Relaxed structures: NbFeSb

The amount of Zr in NbFeSb was varied, by putting it in place of one Nb atom in cells of 24 and 12 atoms. In each cell the atoms and the lattice relaxed.

Zr substituting for Nb in NbFeSb (F-43m), 12.5% Zr, spin-polarized, relaxed in PBE (Quantum ESPRESSO):
{"group": "F-43m", "cell": {"a": 11.955}, "sites": [["Fe", "16e", 0.1248, 0.1248, 0.6248], ["Fe", "16e", 0.1278, 0.1278, 0.1278], ["Nb", "4b", 0, 0, 0.5], ["Nb", "24g", 0.0008, 0.25, 0.25], ["Sb", "4c", 0.25, 0.25, 0.25], ["Sb", "4d", 0.25, 0.25, 0.75], ["Sb", "24f", 0, 0, 0.2508], ["Zr", "4a", 0, 0, 0]]}

Zr substituting for Nb in NbFeSb (F-43m), 25% Zr, spin-polarized, relaxed in PBE (Quantum ESPRESSO):
{"group": "P-43m", "cell": {"a": 6.001}, "sites": [["Fe", "4e", 0.2558, 0.2558, 0.7442], ["Nb", "3c", 0, 0.5, 0.5], ["Sb", "1b", 0.5, 0.5, 0.5], ["Sb", "3d", 0, 0, 0.5], ["Zr", "1a", 0, 0, 0]]}
